Relaxed structures: Cu2HgGeSTe3

In Cu2HgGeSTe3, every S atom was replaced by O or Se. Each began in the structure of Cu2HgGeSTe3, and the atoms and the lattice relaxed within its symmetry.

Cu2HgGeSTe3 (Cm), relaxed in PBEsol (VASP):
{"group": "Cm", "cell": {"a": 8.435, "b": 8.464, "c": 7.081, "beta": 125.6}, "sites": [["Cu", "4b", 0.0026, 0.2232, 0.9993], ["Ge", "2a", 0.4927, 0.5, 0.5368], ["Hg", "2a", 0.0161, 0.5, 0.5327], ["S", "2a", 0.4017, 0.5, 0.7874], ["Te", "2a", 0.3788, 0, 0.8136], ["Te", "4b", 0.3693, 0.264, 0.2427]]}

Cu2HgGeSeTe3 (Cm), held on the lattice of Cu2HgGeSTe3, relaxed in PBEsol (VASP):
{"group": "Cm", "cell": {"a": 8.435, "b": 8.464, "c": 7.082, "beta": 125.6}, "sites": [["Cu", "4b", 0.0055, 0.2362, 0.0082], ["Ge", "2a", 0.4963, 0.5, 0.5293], ["Hg", "2a", 0.0102, 0.5, 0.5267], ["Se", "2a", 0.4013, 0.5, 0.7921], ["Te", "2a", 0.3779, 0, 0.807], ["Te", "4b", 0.3683, 0.2635, 0.2415]]}
